Relaxed structures: AlN

Films of AlN with (001) faces were cut to different thicknesses. Each has the bulk's composition, and bare surfaces. The in-plane lattice was held at the bulk's, and all atoms relaxed.

The (001) surface of AlN (Fm-3m), 4.0 Å film, relaxed in r2SCAN (VASP):
4
Lattice="2.8522 0 0 0 2.8522 0 0 0 15.0225" pbc="T T F"
Al 0 0 6.543
N 1.426 1.426 6.456
Al 1.426 1.426 8.479
N 0 0 8.567

The (001) surface of AlN (Fm-3m), 8.1 Å film, relaxed in r2SCAN (VASP):
8
Lattice="2.8522 0 0 0 2.8522 0 0 0 19.0675" pbc="T T F"
Al 0 0 6.536
N 1.426 1.426 6.463
N 0 0 8.529
Al 1.426 1.426 8.516
N 1.426 1.426 10.538
Al 0 0 10.551
Al 1.426 1.426 12.532
N 0 0 12.604
